Relaxed structures from a DFT study of interstitial Si in ZnSe (F-43m)

They can include metastable forms and reference structures, such as a clean host or a free molecule. Learned potentials proposed many of the starting structures, and made any amorphous part.

A periodic cell (Se64SiZn64, charge +2), relaxed in r2SCAN:
129
Lattice="-11.333 0 11.333 0 11.333 11.333 -11.333 11.333 0" pbc="T T T"
Zn -0.019 0.015 0.02
Zn -2.818 2.814 0.018
Zn -5.62 5.617 0.035
Zn -8.549 8.546 0.043
Zn -2.823 0.006 2.823
Zn -5.653 2.834 2.835
Zn -0.018 2.814 2.819
Zn -8.495 5.67 2.85
Zn -2.835 5.652 2.837
Zn -11.333 8.51 2.838
Zn -8.514 11.329 2.838
Zn -5.671 8.494 2.85
Se -4.253 4.249 4.254
Se -7.083 7.08 4.255
Se -9.914 9.909 4.254
Se -12.751 12.743 4.253
Zn -5.618 0.041 5.62
Zn -0.034 5.618 5.622
Zn -14.125 8.534 5.631
Zn -8.546 14.125 5.626
Zn -8.494 2.848 5.671
Zn -2.834 2.834 5.654
Zn -11.317 5.67 5.671
Zn -5.669 5.668 5.67
Zn -8.498 8.497 5.67
Zn -2.848 8.494 5.672
Zn -11.332 11.328 5.654
Zn -5.672 11.317 5.673
Se -7.082 4.249 7.083
Se -9.912 7.079 7.085
Se -4.252 7.08 7.084
Se -12.742 9.91 7.087
Se -7.084 9.909 7.085
Se -9.915 12.739 7.085
Se -15.584 12.751 7.085
Se -12.752 15.584 7.084
Zn -8.539 0.042 8.54
Zn -11.33 2.834 8.513
Zn -5.67 2.848 8.495
Zn -14.12 5.627 8.539
Zn -8.497 5.668 8.498
Zn -2.848 5.67 8.495
Zn -11.317 8.495 8.496
Zn -5.669 8.496 8.498
Zn -0.041 8.544 8.548
Zn -8.496 11.316 8.496
Zn -2.837 11.329 8.514
Zn -14.136 11.36 8.476
Zn -11.374 14.123 8.473
Zn -5.627 14.126 8.545
Zn -16.847 8.636 8.591
Zn -8.659 16.831 8.652
Se -9.913 4.248 9.914
Se -12.741 7.08 9.917
Se -7.083 7.079 9.913
Se -9.913 9.91 9.914
Se -4.252 9.909 9.915
Se -12.755 12.742 9.931
Se -7.083 12.739 9.916
Se -18.415 12.752 9.914
Se -15.584 15.582 9.912
Se -12.754 18.411 9.913
Se -15.515 9.981 9.992
Se -10.011 15.486 10.014
Zn -8.513 2.834 11.33
Zn -11.33 5.651 11.33
Zn -5.67 5.669 11.317
Zn -8.495 8.495 11.317
Zn -2.837 8.509 11.332
Zn -11.325 11.322 11.327
Zn -5.653 11.327 11.332
Zn -14.178 14.173 11.33
Zn -14.133 8.471 11.364
Zn -17.027 11.367 11.367
Zn -8.471 14.122 11.376
Zn -11.379 17.026 11.38
Se -9.916 7.08 12.742
Se -7.085 9.91 12.743
Se -18.416 15.58 12.741
Se -15.585 18.409 12.743
Se -12.749 4.248 12.75
Se -15.588 7.079 12.753
Se -18.416 9.908 12.755
Se -12.75 9.92 12.754
Se -21.247 12.746 12.751
Se -15.579 12.749 12.757
Se -9.928 12.741 12.758
Se -4.251 12.743 12.752
Se -12.759 15.569 12.762
Se -7.082 15.584 12.754
Se -9.912 18.411 12.756
Se -12.751 21.242 12.752
Zn -8.539 5.627 14.118
Zn -11.36 8.472 14.137
Zn -5.631 8.532 14.124
Zn -8.474 11.357 14.139
Zn -17.027 14.143 14.145
Zn -14.149 17.021 14.149
Zn -14.175 11.327 14.177
Zn -11.329 14.172 14.179
Se -9.982 9.976 15.523
Se -15.535 15.524 15.537
Se -12.751 7.08 15.589
Se -15.586 9.909 15.588
Se -18.417 12.741 15.59
Se -12.754 12.748 15.582
Se -7.083 12.75 15.586
Se -21.255 15.571 15.57
Se -9.911 15.583 15.587
Se -18.417 18.408 15.556
Se -12.743 18.41 15.587
Se -15.578 21.246 15.578
Zn -8.579 8.625 16.852
Zn -16.894 16.912 16.891
Zn -11.363 11.364 17.027
Zn -14.144 14.143 17.027
Se -12.753 9.908 18.417
Se -15.588 12.741 18.419
Se -9.912 12.752 18.417
Se -18.428 15.569 18.429
Se -12.741 15.58 18.418
Se -21.242 18.408 18.428
Se -15.559 18.41 18.422
Se -18.414 21.258 18.42
Si -18.481 18.394 18.498
Se -12.749 12.745 21.248
Se -18.425 18.408 21.244
Se -15.569 15.57 21.257
Se -21.257 21.259 21.258

A periodic cell (Se64SiZn64, charge +4), relaxed in r2SCAN:
129
Lattice="-11.333 0 11.333 0 11.333 11.333 -11.333 11.333 0" pbc="T T T"
Zn -2.88 2.917 0.092
Zn -5.68 2.846 2.852
Zn -0.092 2.917 2.881
Zn -2.851 5.697 2.85
Zn -8.459 11.304 2.876
Zn -3.045 0.207 3.045
Zn -8.34 5.499 3
Zn -11.196 8.436 3.058
Se -4.248 4.251 4.249
Se -7.074 7.108 4.263
Se -9.882 9.963 4.306
Se -12.732 12.752 4.277
Zn -5.668 0.007 5.668
Zn -8.481 2.846 5.653
Zn -2.852 2.846 5.68
Zn -11.333 5.672 5.702
Zn -5.665 5.659 5.666
Zn -14.164 8.51 5.711
Zn -8.483 8.497 5.718
Zn -11.343 11.34 5.736
Zn -8.505 14.176 5.682
Se -7.084 4.253 7.085
Se -9.925 7.094 7.089
Se -4.261 7.109 7.075
Se -12.752 9.916 7.101
Se -7.084 9.944 7.084
Se -15.584 12.746 7.083
Se -9.906 12.754 7.089
Se -12.723 15.57 7.07
Zn -8.294 0.207 8.294
Zn -3.002 5.497 8.338
Zn -5.653 2.846 8.482
Zn -11.244 2.92 8.455
Zn -14.159 5.687 8.511
Zn -8.485 5.699 8.486
Zn -16.954 8.508 8.507
Zn -11.332 8.51 8.52
Zn -5.718 8.498 8.484
Zn -14.165 11.342 8.504
Zn -8.513 11.332 8.514
Zn -2.876 11.304 8.459
Zn -11.341 14.126 8.503
Zn -5.682 14.177 8.504
Se -9.918 4.298 9.918
Se -12.755 7.096 9.917
Se -7.088 7.094 9.926
Se -15.569 9.917 9.918
Se -9.919 9.92 9.92
Se -4.304 9.962 9.884
Se -12.747 12.74 9.921
Se -18.39 12.755 9.938
Se -7.088 12.754 9.907
Se -9.887 15.546 9.888
Se -15.597 15.571 9.949
Se -12.773 18.368 9.892
Zn -8.456 2.919 11.244
Zn -3.06 8.428 11.193
Si -11.335 0.11 11.336
Zn -16.965 5.671 11.335
Zn -11.335 5.726 11.335
Zn -5.704 5.671 11.334
Zn -14.152 8.512 11.339
Zn -8.52 8.51 11.333
Zn -16.935 11.341 11.328
Zn -11.335 11.322 11.335
Zn -5.735 11.34 11.343
Zn -14.165 14.127 11.327
Zn -8.502 14.126 11.341
Zn -11.332 16.763 11.333
Zn -11.339 19.68 11.339
Zn -19.611 8.438 11.471
Se -15.58 7.093 12.745
Se -21.316 12.733 12.685
Se -9.92 12.74 12.748
Se -4.276 12.752 12.732
Se -7.07 15.57 12.724
Se -12.648 21.359 12.652
Se -12.751 4.296 12.751
Se -9.916 7.095 12.756
Se -12.751 9.921 12.751
Se -7.099 9.916 12.752
Se -18.362 9.961 12.787
Se -15.58 12.756 12.763
Se -12.778 15.546 12.779
Se -18.433 15.574 12.762
Se -15.59 18.417 12.77
Se -9.892 18.369 12.775
Zn -8.512 5.686 14.159
Zn -16.951 8.496 14.187
Zn -11.339 8.512 14.151
Zn -5.711 8.51 14.164
Zn -14.157 11.333 14.156
Zn -8.503 11.342 14.165
Zn -11.326 14.127 14.165
Zn -16.988 14.176 14.165
Zn -14.173 16.989 14.174
Se -12.744 7.093 15.58
Se -15.586 9.944 15.586
Se -9.917 9.917 15.569
Se -7.082 12.746 15.585
Se -18.428 12.775 15.575
Se -12.763 12.757 15.58
Se -21.241 15.573 15.57
Se -15.586 15.592 15.587
Se -9.948 15.571 15.598
Se -18.418 18.407 15.582
Se -12.769 18.419 15.591
Se -15.592 21.216 15.592
Zn -11.328 11.342 16.933
Zn -11.336 5.671 16.964
Zn -14.187 8.497 16.95
Zn -8.507 8.507 16.953
Zn -17.002 11.351 17.001
Zn -14.165 14.176 16.988
Zn -17.001 17.007 17
Se -12.786 9.963 18.362
Se -15.574 12.775 18.429
Se -9.938 12.755 18.39
Se -18.415 15.593 18.415
Se -12.761 15.575 18.432
Se -21.235 18.417 18.411
Se -15.582 18.407 18.418
Se -18.406 21.216 18.406
Zn -11.471 8.437 19.609
Zn -19.827 16.992 19.826
Se -15.569 15.573 21.241
Se -18.411 18.418 21.235
Se -12.683 12.733 21.317
Se -21.352 21.357 21.354

A periodic cell (Se64SiZn64), relaxed in r2SCAN:
129
Lattice="-11.333 0 11.333 0 11.333 11.333 -11.333 11.333 0" pbc="T T T"
Zn -5.672 2.849 2.834
Zn -8.502 5.685 2.831
Zn -2.955 5.802 2.886
Zn -5.66 8.507 2.858
Zn -0.208 3.175 3.048
Zn -8.351 11.309 2.975
Se -12.744 12.754 4.229
Se -4.262 4.261 4.261
Se -7.078 7.083 4.255
Se -9.915 9.88 4.29
Zn -5.671 0.008 5.662
Zn -8.499 2.848 5.661
Zn -2.842 2.832 5.661
Zn -11.334 5.661 5.677
Zn -5.662 5.676 5.67
Zn -0.021 5.712 5.708
Zn -14.165 8.507 5.666
Zn -8.476 8.509 5.67
Zn -11.312 11.34 5.665
Zn -8.489 14.171 5.711
Se -9.94 7.146 7.039
Se -7.071 4.26 7.07
Se -4.251 7.097 7.082
Se -12.759 9.944 7.072
Se -7.074 9.935 7.082
Se -15.589 12.754 7.077
Se -9.918 12.754 7.095
Se -12.759 15.578 7.076
Zn -8.446 5.803 8.376
Zn -0.036 8.443 8.431
Zn -11.312 2.832 8.536
Zn -5.672 2.832 8.491
Zn -14.168 5.673 8.498
Zn -2.85 5.658 8.482
Zn -16.999 8.507 8.501
Zn -11.339 8.539 8.492
Zn -5.651 8.536 8.492
Zn -8.493 11.342 8.506
Zn -14.169 11.352 8.496
Zn -11.337 14.181 8.503
Se -9.885 4.438 9.737
Se -12.768 7.124 9.897
Se -7.059 7.117 9.903
Se -15.593 9.944 9.906
Se -9.913 9.926 9.92
Se -4.246 9.937 9.909
Se -18.435 12.754 9.922
Se -12.749 12.757 9.917
Se -7.08 12.761 9.918
Se -15.589 15.578 9.906
Se -9.918 15.59 9.917
Se -12.769 18.396 9.898
Zn -8.284 3.174 11.127
Zn -16.988 5.662 11.332
Zn -11.356 5.705 11.308
Zn -5.625 5.712 11.311
Zn -2.904 8.442 11.296
Zn -14.174 8.539 11.326
Zn -8.496 8.506 11.33
Zn -11.331 11.345 11.335
Zn -5.666 11.342 11.332
Zn -14.163 14.18 11.329
Zn -8.499 14.177 11.334
Zn -11.335 17.014 11.331
Zn -11.407 22.372 11.264
Zn -14.131 2.833 11.354
Zn -17 11.339 11.353
Se -10.342 2.712 12.323
Se -15.625 7.145 12.726
Se -9.919 7.085 12.746
Se -18.372 9.877 12.75
Se -7.085 9.925 12.748
Se -15.571 12.753 12.748
Se -4.255 12.763 12.749
Se -12.748 15.59 12.748
Se -9.919 18.428 12.747
Se -12.928 4.439 12.779
Se -12.745 9.926 12.752
Si -21.239 11.939 12.76
Se -9.915 12.759 12.75
Se -7.084 15.593 12.751
Se -18.313 15.664 12.783
Se -15.596 18.411 12.771
Se -12.877 21.121 12.768
Zn -2.855 11.331 14.139
Zn -8.5 5.692 14.166
Zn -11.335 8.506 14.169
Zn -5.668 8.521 14.17
Zn -14.159 11.341 14.173
Zn -8.501 11.343 14.165
Zn -16.954 14.172 14.177
Zn -11.332 14.177 14.166
Zn -14.162 17.003 14.17
Zn -11.346 19.823 14.18
Se -12.762 7.117 15.607
Se -15.583 9.935 15.592
Se -9.917 9.925 15.581
Se -12.747 12.761 15.586
Se -7.085 12.758 15.581
Se -15.565 15.593 15.602
Se -9.915 15.593 15.581
Se -18.41 18.433 15.589
Se -12.753 18.403 15.6
Se -15.583 21.261 15.591
Se -18.347 12.791 15.652
Se -21.216 15.663 15.685
Zn -14.172 8.536 17.015
Zn -8.495 8.521 16.998
Zn -11.334 11.342 17
Zn -16.954 11.357 17.045
Zn -14.151 14.181 17.015
Zn -16.997 17.015 17.001
Se -12.756 9.937 18.421
Se -15.553 12.769 18.446
Se -9.917 12.763 18.411
Se -18.398 15.593 18.433
Se -12.737 15.58 18.439
Se -21.229 18.411 18.404
Se -15.581 18.425 18.418
Se -18.409 21.261 18.417
Zn -8.527 11.331 19.813
Zn -16.984 14.182 19.847
Zn -19.829 17.003 19.837
Zn -14.135 11.375 19.864
Se -21.231 21.124 21.126
Se -18.399 18.403 21.245
Se -12.708 12.716 21.292
Se -15.56 15.58 21.261
Zn -19.819 19.822 22.653

A periodic cell (Se64SiZn64, charge -2), relaxed in r2SCAN:
129
Lattice="-11.333 0 11.333 0 11.333 11.333 -11.333 11.333 0" pbc="T T T"
Zn -2.887 2.869 0.047
Zn -0.552 0.374 0.552
Zn -5.706 8.514 2.836
Zn -8.525 11.299 2.783
Zn -5.766 2.864 2.921
Zn -0.049 2.868 2.885
Zn -2.882 5.68 2.877
Zn -3.229 0.24 3.229
Se -9.957 9.917 4.2
Se -4.304 4.268 4.302
Se -7.111 7.078 4.257
Se -12.816 12.836 4.357
Zn -8.538 8.515 5.634
Zn -11.376 11.312 5.638
Zn -8.484 14.102 5.641
Zn -11.382 16.881 5.604
Zn -8.556 2.868 5.712
Zn -5.71 5.706 5.704
Zn -2.838 8.513 5.702
Zn -5.659 11.318 5.658
Zn -2.926 2.863 5.763
Se -7.115 4.274 7.112
Se -9.944 7.099 7.077
Se -4.26 7.076 7.105
Se -12.786 9.913 7.079
Se -7.08 9.892 7.08
Se -15.664 12.749 7.14
Se -9.923 12.706 7.067
Se -12.773 15.546 7.109
Zn -11.36 2.882 8.521
Zn -8.515 5.713 8.512
Zn -11.361 8.506 8.499
Zn -5.634 8.513 8.535
Zn -14.213 11.325 8.507
Zn -8.496 11.308 8.495
Zn -2.783 11.303 8.521
Zn -11.333 14.125 8.496
Zn -5.644 14.102 8.482
Zn -14.2 16.95 8.517
Zn -8.461 16.912 8.458
Zn -5.717 2.867 8.552
Zn -8.726 0.08 8.718
Se -12.733 18.306 9.816
Se -9.94 4.297 9.937
Se -12.781 7.087 9.924
Se -7.078 7.099 9.941
Se -15.626 9.896 9.914
Se -9.927 9.905 9.925
Se -12.766 12.723 9.918
Se -7.068 12.706 9.922
Se -9.896 15.525 9.894
Se -15.611 15.575 9.949
Se -4.2 9.92 9.952
Se -18.443 12.8 9.957
Zn -13.763 20.066 11.245
Se -11.211 20.966 11.192
Zn -14.211 8.496 11.342
Zn -17.06 11.316 11.337
Zn -11.347 11.321 11.344
Zn -8.498 14.125 11.331
Zn -14.166 14.168 11.344
Zn -11.301 16.998 11.297
Zn -8.524 2.881 11.358
Zn -11.367 5.691 11.364
Zn -8.5 8.507 11.356
Zn -5.64 11.312 11.374
Zn -5.612 16.887 11.378
Zn -16.95 17.057 11.391
Se -18.446 9.856 12.721
Se -15.59 12.725 12.737
Se -12.739 15.579 12.736
Se -9.825 18.315 12.727
Se -15.482 18.498 12.683
Se -12.79 4.277 12.789
Se -15.61 7.066 12.771
Se -9.926 7.088 12.777
Se -12.761 9.892 12.759
Se -7.081 9.913 12.784
Se -9.922 12.723 12.764
Se -21.279 12.838 12.818
Se -4.358 12.836 12.815
Se -7.113 15.548 12.77
Se -18.4 15.608 12.759
Se -13.269 21.433 13.272
Zn -11.275 20.04 13.79
Zn -14.155 17.057 14.142
Zn -16.935 19.809 14.14
Zn -11.344 8.495 14.207
Zn -14.174 11.331 14.171
Zn -8.51 11.325 14.21
Zn -16.988 14.164 14.155
Zn -11.348 14.168 14.165
Zn -19.819 17.003 14.186
Zn -8.524 16.956 14.191
Se -18.405 12.707 15.543
Se -15.552 15.581 15.548
Se -12.696 18.491 15.484
Se -12.773 7.065 15.606
Se -15.582 9.89 15.58
Se -9.916 9.896 15.624
Se -12.739 12.724 15.588
Se -21.23 15.535 15.565
Se -9.952 15.578 15.606
Se -18.377 18.407 15.561
Se -7.142 12.75 15.661
Se -15.787 21.241 15.785
Zn -11.393 17.055 16.949
Zn -14.148 19.811 16.937
Zn -14.158 14.166 16.983
Zn -16.983 16.971 16.978
Zn -19.798 19.795 17.025
Zn -11.34 11.315 17.058
Zn -17.177 22.625 17.173
Se -21.18 18.179 18.233
Se -12.723 9.854 18.444
Se -15.543 12.709 18.402
Se -9.961 12.802 18.437
Se -18.37 15.494 18.368
Se -12.763 15.608 18.399
Se -15.565 18.404 18.377
Se -18.544 21.224 18.543
Zn -22.475 19.658 19.686
Zn -14.191 17.001 19.82
Zn -17.026 19.794 19.796
Si -20.931 20.835 20.915
Se -15.57 15.536 21.23
Se -18.241 18.184 21.179
Se -12.819 12.841 21.278
Zn -19.697 19.674 22.466

A periodic cell (Se64SiZn64, charge -1, atomic moments summing to 0.5 μB), relaxed in r2SCAN:
129
Lattice="-11.333 0 11.333 0 11.333 11.333 -11.333 11.333 0" pbc="T T T"
Zn -0.302 0.321 0.382
Zn -0.047 2.858 2.846
Zn -2.873 5.67 2.817
Zn -8.521 11.311 2.789
Zn -3.053 0.084 3.018
Se -7.084 7.08 4.247
Se -9.936 9.911 4.218
Se -4.274 4.253 4.25
Se -12.788 12.772 4.276
Zn -0.053 5.539 5.547
Zn -8.51 8.507 5.639
Zn -11.353 11.322 5.641
Zn -8.49 14.121 5.639
Zn -8.513 2.842 5.691
Zn -2.871 2.841 5.687
Zn -5.667 5.69 5.672
Se -7.083 4.271 7.087
Se -9.924 7.092 7.073
Se -4.238 7.079 7.086
Se -12.765 9.911 7.075
Se -7.081 9.903 7.071
Se -15.609 12.749 7.091
Se -9.924 12.724 7.063
Se -12.77 15.56 7.079
Zn -11.325 2.841 8.507
Zn -5.629 2.895 8.5
Zn -8.498 5.692 8.496
Zn -11.347 8.501 8.491
Zn -5.649 8.501 8.496
Zn -14.189 11.328 8.494
Zn -8.504 11.32 8.484
Zn -2.796 11.275 8.506
Zn -5.656 14.115 8.479
Zn -11.335 14.153 8.483
Zn -8.501 16.945 8.45
Zn -14.125 17.022 8.519
Zn -19.782 11.469 8.594
Se -9.924 4.278 9.914
Se -12.766 7.082 9.91
Se -7.072 7.087 9.919
Se -15.611 9.905 9.898
Se -9.921 9.905 9.91
Se -4.237 9.902 9.928
Se -12.754 12.733 9.906
Se -7.087 12.723 9.909
Se -15.546 15.603 9.922
Se -9.922 15.561 9.9
Se -12.701 18.428 9.868
Se -18.348 12.853 9.95
Se -10.726 20.925 11.192
Zn -8.483 2.904 11.328
Zn -11.352 5.676 11.335
Zn -14.193 8.502 11.321
Zn -8.5 8.498 11.331
Zn -17 11.339 11.325
Zn -11.338 11.326 11.329
Zn -5.667 11.317 11.336
Zn -14.152 14.164 11.334
Zn -8.511 14.153 11.319
Zn -2.878 14.177 11.33
Zn -16.968 17.012 11.334
Zn -11.319 17.023 11.324
Zn -5.675 16.96 11.317
Zn -14.079 19.86 11.332
Se -12.783 4.255 12.739
Se -15.611 7.073 12.725
Se -9.92 7.078 12.747
Se -18.413 9.911 12.721
Se -12.757 9.902 12.74
Se -15.567 12.739 12.746
Se -9.919 12.734 12.749
Se -12.74 15.577 12.742
Se -7.098 15.56 12.745
Se -15.547 18.415 12.731
Se -7.085 9.904 12.755
Se -4.302 12.774 12.76
Se -21.217 12.873 12.808
Se -18.383 15.598 12.754
Se -9.873 18.297 12.827
Se -13.046 21.308 13.023
Zn -17.019 8.502 14.143
Zn -16.985 19.807 14.146
Zn -11.353 19.841 14.099
Zn -8.494 5.661 14.156
Zn -11.336 8.497 14.171
Zn -14.157 11.329 14.17
Zn -8.507 11.322 14.18
Zn -16.986 14.152 14.163
Zn -11.338 14.16 14.165
Zn -5.708 14.175 14.177
Zn -8.498 16.925 14.222
Zn -14.158 16.993 14.162
Se -21.226 15.523 15.531
Se -12.773 7.064 15.554
Se -15.591 9.901 15.558
Se -9.916 9.897 15.595
Se -18.407 12.71 15.553
Se -12.733 12.728 15.59
Se -7.109 12.755 15.595
Se -15.565 15.559 15.578
Se -9.941 15.553 15.62
Se -18.392 18.385 15.556
Se -12.75 18.41 15.582
Se -15.677 21.218 15.666
Zn -14.177 8.5 16.982
Zn -16.989 11.322 16.989
Zn -11.319 11.318 17.038
Zn -5.722 11.332 17.029
Zn -14.155 14.145 16.999
Zn -16.995 16.971 16.989
Zn -11.355 17 17.005
Zn -19.815 19.793 16.99
Zn -14.177 19.811 16.999
Se -21.209 18.181 18.196
Se -12.745 9.866 18.393
Se -15.55 12.704 18.416
Se -9.912 12.777 18.426
Se -18.393 15.517 18.389
Se -12.758 15.572 18.428
Se -15.595 18.394 18.413
Se -18.425 21.242 18.382
Zn -22.508 19.689 19.603
Zn -14.184 16.993 19.828
Zn -17.046 19.83 19.799
Si -20.851 20.925 20.618
Se -15.598 15.559 21.228
Se -18.397 18.334 21.211
Se -12.787 12.784 21.256
Zn -19.805 19.789 22.641

A periodic cell (Se64SiZn64, charge +1, atomic moments summing to 0.6 μB), relaxed in r2SCAN:
129
Lattice="-11.333 0 11.333 0 11.333 11.333 -11.333 11.333 0" pbc="T T T"
Zn -5.651 5.648 0.026
Si -10.153 10.485 0.731
Zn -0.037 2.818 2.839
Zn -11.305 8.543 2.787
Zn -5.707 2.862 2.861
Zn -8.501 5.66 2.852
Zn -2.809 5.653 2.851
Zn -5.589 8.454 2.875
Zn -3.049 0.062 2.987
Se -12.764 12.723 4.246
Se -4.244 4.247 4.254
Se -7.074 7.076 4.254
Se -9.909 9.928 4.257
Zn -5.694 0.023 5.704
Zn -2.822 2.847 5.668
Zn -8.496 2.858 5.663
Zn -5.657 5.667 5.671
Zn -8.505 8.481 5.666
Zn -2.805 8.483 5.686
Zn -11.337 11.326 5.683
Zn -5.66 11.3 5.673
Zn -8.502 14.154 5.672
Zn -11.321 16.982 5.669
Se -7.07 4.25 7.086
Se -9.925 7.074 7.079
Se -4.243 7.081 7.091
Se -12.748 9.904 7.082
Se -7.102 9.906 7.077
Se -15.557 12.749 7.075
Se -9.921 12.742 7.083
Se -12.74 15.581 7.09
Zn -8.358 0.093 8.413
Zn -2.924 11.301 8.445
Zn -11.276 2.848 8.49
Zn -14.158 5.66 8.503
Zn -8.496 5.673 8.48
Zn -16.955 8.495 8.493
Zn -11.33 8.496 8.501
Zn -5.703 8.479 8.48
Zn -14.148 11.335 8.495
Zn -8.514 11.324 8.501
Zn -16.935 14.201 8.475
Zn -11.332 14.159 8.503
Zn -5.696 14.158 8.499
Zn -14.146 17.013 8.498
Zn -8.5 16.984 8.505
Zn -11.344 19.816 8.506
Se -9.9 4.252 9.918
Se -12.739 7.067 9.916
Se -7.096 7.07 9.918
Se -15.545 9.901 9.909
Se -9.92 9.906 9.92
Se -4.308 9.907 9.906
Se -12.739 12.742 9.92
Se -7.104 12.744 9.916
Se -18.319 12.762 9.901
Se -15.551 15.595 9.921
Se -9.918 15.574 9.917
Se -12.749 18.433 9.95
Zn -8.385 2.888 11.25
Zn -5.696 5.629 11.315
Zn -11.325 5.668 11.336
Zn -3.021 8.374 11.291
Zn -14.142 8.489 11.338
Zn -8.508 8.494 11.334
Zn -16.924 11.328 11.331
Zn -11.329 11.329 11.338
Zn -5.712 11.331 11.342
Zn -14.144 14.167 11.332
Zn -8.51 14.162 11.34
Zn -11.332 16.974 11.337
Zn -19.675 8.39 11.368
Zn -0.952 11.284 11.44
Zn -2.928 14.222 11.36
Se -12.746 4.225 12.737
Se -21.075 12.813 12.745
Se -9.904 18.395 12.735
Se -15.545 7.054 12.753
Se -9.915 7.071 12.756
Se -18.301 9.89 12.769
Se -12.736 9.905 12.756
Se -7.103 9.906 12.762
Se -15.546 12.749 12.761
Se -9.917 12.742 12.757
Se -4.313 12.769 12.763
Se -18.401 15.571 12.77
Se -12.743 15.579 12.761
Se -7.1 15.586 12.755
Se -15.669 18.334 12.784
Se -13.198 21.06 12.978
Zn -11.325 8.495 14.173
Zn -5.711 8.483 14.179
Zn -19.71 11.302 14.241
Zn -14.141 11.324 14.176
Zn -8.505 11.337 14.179
Zn -16.957 14.168 14.17
Zn -11.327 14.161 14.171
Zn -19.841 16.985 14.167
Zn -14.154 16.999 14.181
Se -12.729 7.07 15.593
Se -15.544 9.905 15.608
Se -9.912 9.909 15.594
Se -12.736 12.743 15.596
Se -18.364 12.762 15.614
Se -7.096 12.752 15.599
Se -21.255 15.545 15.57
Se -15.563 15.581 15.599
Se -9.924 15.584 15.589
Se -18.439 18.387 15.6
Se -12.728 18.424 15.572
Se -15.678 21.211 15.668
Zn -11.322 11.329 17.002
Zn -14.157 14.158 17.005
Zn -16.998 16.99 17.005
Zn -11.348 16.998 17
Zn -19.838 19.825 17.004
Zn -14.155 19.817 16.999
Se -12.736 9.922 18.443
Se -15.614 12.755 18.398
Se -9.899 12.751 18.414
Se -18.427 15.576 18.411
Se -12.742 15.563 18.431
Se -21.249 18.407 18.432
Se -15.565 18.394 18.41
Se -18.39 21.221 18.408
Se -21 21.203 21.123
Se -12.905 12.832 21.167
Se -15.614 15.592 21.231
Se -18.348 18.361 21.222

A periodic cell (Se64SiZn64, charge +3, atomic moments summing to 0.6 μB), relaxed in r2SCAN:
129
Lattice="-11.333 0 11.333 0 11.333 11.333 -11.333 11.333 0" pbc="T T T"
Zn -2.831 2.828 0.015
Zn -0.171 0.163 0.173
Zn -5.482 5.479 0.185
Zn -8.512 8.507 0.248
Zn -2.833 0.01 2.834
Zn -5.651 2.828 2.835
Zn -0.014 2.829 2.833
Zn -2.832 5.648 2.834
Zn -8.495 5.662 2.877
Zn -11.338 8.502 2.877
Zn -5.665 8.493 2.877
Zn -8.505 11.336 2.876
Se -4.247 4.243 4.248
Se -12.751 12.746 4.249
Se -7.082 7.078 4.26
Se -9.915 9.91 4.259
Zn -5.493 0.163 5.496
Zn -0.179 5.483 5.487
Zn -2.834 2.829 5.654
Zn -8.495 2.871 5.662
Zn -11.327 5.67 5.673
Zn -5.664 5.661 5.667
Zn -14.123 8.503 5.662
Zn -8.5 8.497 5.682
Zn -2.876 8.493 5.665
Zn -11.335 11.331 5.665
Zn -5.672 11.326 5.673
Zn -8.505 14.121 5.663
Se -7.083 4.251 7.084
Se -9.916 7.077 7.085
Se -4.258 7.078 7.084
Se -12.741 9.911 7.085
Se -7.082 9.911 7.084
Se -9.915 12.735 7.085
Se -15.571 12.755 7.108
Se -12.76 15.566 7.108
Zn -8.5 0.235 8.5
Zn -11.337 2.871 8.504
Zn -5.662 2.871 8.496
Zn -14.123 5.662 8.505
Zn -8.499 5.676 8.501
Zn -2.875 5.661 8.496
Zn -16.751 8.507 8.488
Zn -11.319 8.498 8.5
Zn -5.68 8.497 8.501
Zn -0.246 8.505 8.511
Zn -14.124 11.336 8.495
Zn -8.499 11.316 8.5
Zn -2.875 11.336 8.505
Zn -11.336 14.121 8.495
Zn -5.664 14.121 8.506
Zn -8.502 16.746 8.498
Se -9.916 4.251 9.917
Se -12.74 7.078 9.918
Se -7.082 7.077 9.917
Se -15.545 9.943 9.949
Se -9.916 9.911 9.918
Se -4.257 9.911 9.916
Se -12.749 12.746 9.928
Se -7.082 12.735 9.918
Se -18.384 12.778 9.949
Se -9.947 15.538 9.949
Se -15.581 15.577 9.927
Se -12.786 18.379 9.95
Zn -8.504 2.872 11.338
Zn -11.334 5.661 11.335
Zn -5.671 5.669 11.328
Zn -14.123 8.493 11.335
Zn -8.499 8.497 11.32
Zn -2.875 8.502 11.339
Zn -11.327 11.326 11.328
Zn -5.664 11.33 11.336
Zn -8.494 14.121 11.336
Zn -14.166 14.164 11.336
Zn -16.981 11.347 11.353
Zn -11.35 16.977 11.352
Se -9.916 7.078 12.742
Se -7.083 9.911 12.743
Se -12.752 4.243 12.753
Se -15.571 7.106 12.762
Se -18.385 9.942 12.789
Se -12.75 9.922 12.751
Se -15.578 12.749 12.756
Se -9.926 12.747 12.751
Se -4.248 12.747 12.752
Se -21.225 12.755 12.762
Se -18.406 15.577 12.752
Se -12.753 15.573 12.755
Se -7.107 15.566 12.762
Se -15.582 18.4 12.752
Se -9.947 18.379 12.789
Se -12.762 21.22 12.764
Zn -8.504 5.661 14.124
Zn -11.335 8.493 14.124
Zn -5.661 8.502 14.125
Zn -8.494 11.336 14.125
Zn -14.166 11.333 14.167
Zn -16.997 14.164 14.167
Zn -11.335 14.164 14.167
Zn -14.166 16.994 14.167
Se -9.947 9.943 15.546
Se -18.384 18.38 15.547
Se -12.76 7.106 15.573
Se -15.582 9.921 15.583
Se -18.406 12.746 15.584
Se -12.754 12.749 15.579
Se -7.106 12.754 15.573
Se -21.225 15.566 15.572
Se -15.578 15.573 15.58
Se -9.925 15.578 15.582
Se -12.75 18.4 15.583
Se -15.569 21.221 15.57
Zn -8.49 8.505 16.755
Zn -11.351 11.347 16.981
Zn -14.166 14.164 16.998
Zn -16.982 16.978 16.983
Se -12.787 9.942 18.386
Se -15.582 12.747 18.407
Se -9.947 12.778 18.386
Se -18.385 15.538 18.386
Se -12.75 15.578 18.407
Se -15.545 18.379 18.385
Se -18.435 21.216 18.439
Se -21.213 18.439 18.454
Si -19.832 19.824 19.834
Se -12.76 12.755 21.226
Se -15.571 15.566 21.225
Se -18.454 18.442 21.212
Se -21.228 21.216 21.231
